Relaxed structures: CoPt

Films of CoPt with (10-10) faces were cut to different thicknesses. Each has the bulk's composition, and bare surfaces. Indices refer to the conventional cell of the ordered crystal (R-3m). On the cubic axes of the simpler crystal in which Co and Pt aren't told apart, (10-10) is of the type {211}. The in-plane lattice was held at the bulk's, and all atoms relaxed.

The (10-10) surface of CoPt (R-3m), 3.8 Å film, spin-polarized, relaxed in PBEsol (VASP):
10
Lattice="2.6678 0 0 0 12.7122 0 0 0 16.0775" pbc="T T F"
Pt 1.334 10.558 6.587
Co 1.334 4.19 6.719
Pt 0 2.069 7.155
Co 0 8.519 7.441
Co 1.334 0 8.039
Pt 1.334 6.356 8.039
Co 0 4.193 8.637
Pt 0 10.643 8.922
Co 1.334 8.522 9.358
Pt 1.334 2.154 9.49

The (10-10) surface of CoPt (R-3m), 4.6 Å film, spin-polarized, relaxed in PBEsol (VASP):
12
Lattice="2.6678 0 0 0 12.7122 0 0 0 16.8469" pbc="T T F"
Co 1.334 4.129 6.726
Pt 1.334 10.596 6.719
Pt 0 2.069 7.241
Co 0 8.539 7.435
Pt 1.334 6.372 7.73
Co 1.334 12.691 8.144
Co 0 4.259 8.703
Pt 0 10.578 9.117
Co 1.334 8.41 9.412
Pt 1.334 2.169 9.605
Co 0 0.109 10.121
Pt 0 6.354 10.128

The (10-10) surface of CoPt (R-3m), 5.4 Å film, spin-polarized, relaxed in PBEsol (VASP):
14
Lattice="2.6678 0 0 0 12.7122 0 0 0 17.6162" pbc="T T F"
Pt 1.334 10.464 6.516
Co 1.334 4.119 6.801
Pt 0 2.074 7.373
Co 0 8.451 7.444
Pt 1.334 6.348 7.825
Co 1.334 12.707 8.108
Co 0 4.237 8.808
Pt 0 10.594 8.808
Co 1.334 8.48 9.508
Pt 1.334 2.127 9.791
Co 0 0.024 10.172
Pt 0 6.401 10.243
Co 1.334 4.356 10.816
Pt 1.334 10.723 11.1

The (10-10) surface of CoPt (R-3m), 6.2 Å film, spin-polarized, relaxed in PBEsol (VASP):
16
Lattice="2.6678 0 0 0 12.7122 0 0 0 18.3856" pbc="T T F"
Pt 1.334 10.463 6.704
Pt 0 1.6 6.961
Co 1.334 3.753 7.243
Co 0 8.414 7.384
Pt 1.334 6.275 7.526
Co 1.334 12.509 8.208
Co 0 4.64 9.009
Pt 0 10.456 9.081
Pt 1.334 2.256 9.305
Co 1.334 8.072 9.377
Co 0 0.204 10.178
Pt 0 6.437 10.86
Co 1.334 4.298 11.002
Co 0 8.959 11.142
Pt 1.334 11.112 11.425
Pt 0 2.249 11.682
